Computed properties of Rb2KAu3Bi2 (R-3m)

The starting structure is a calculated one from the Open Quantum Materials Database.

How was it computed?
VASP relaxed the cell in HSE06, with PBE PAW potentials (K_sv, Rb_sv, Au, Bi_d), a 450 eV cutoff, Gaussian smearing of 0.02 eV, 25% exact exchange screened at 0.2 1/Å, and energies, forces and stresses corrected to twice the k-points along each axis by r2SCAN's change. A copy was also relaxed with r2SCAN (VASP) and the machine-learned potential PET-OMat-S.

Computing times, on virtual CPUs of a shared Intel Xeon server
Method | k-points | One run
HSE06 (VASP) | 3×3×3 | not given
r2SCAN (VASP) | 5×5×5 | not given
r2SCAN+D3(BJ) (GPAW) | 5×5×5 | 12 min on 2 CPUs
MS0 (VASP) | 5×5×5 | not given
TPSSh (VASP) | 3×3×3 | not given
PET-OMat-S | n/a | under 1 s on 1 CPU
One run is the wall time to compute the 8-atom cell from scratch, at fixed geometry with those k-points, plus any analysis of its bands, orbitals and charges, which differs between methods. Semilocal runs correct the energies, forces and stresses of HSE06 (VASP) for a coarse k-mesh, and a single run's time leaves them out.

Spin-orbit coupling is left out of the properties listed below, though the crystal holds Bi. The HSE06 k-mesh is coarse, which can put its gap about 0.05 eV off.

Where are the atoms?
data_Rb2KAu3Bi2
_symmetry_space_group_name_H-M 'R-3m'
_symmetry_Int_Tables_number 166
_cell_length_a 6.566
_cell_length_b 6.566
_cell_length_c 22.373
_cell_angle_alpha 90
_cell_angle_beta 90
_cell_angle_gamma 120
loop_
_atom_site_label
_atom_site_fract_x
_atom_site_fract_y
_atom_site_fract_z
K1 0 0 0
Rb1 0 0 0.4197
Au1 0 0.5 0.5
Bi1 0 0 0.2562

What is known of its stability?
At 0 K, PBEsol in the program VASP finds no imaginary vibration at the zone centre, though PET-OMat-S finds almost no stiffness against one strain.

What does the calculation predict?
Band gap (eV): HSE06 gives 1.51, r2SCAN gives 1.24
Formation energy (eV/atom): HSE06 gives −0.394, r2SCAN gives −0.432, PET-OMat-S gives −0.355
Volume per atom (Å³): HSE06 gives 34.81, r2SCAN gives 33.87, PET-OMat-S gives 35.93
Harmonic-mean electron mass (m_e): HSE06 gives 0.379, r2SCAN gives 0.320

In HSE06 the gap is indirect.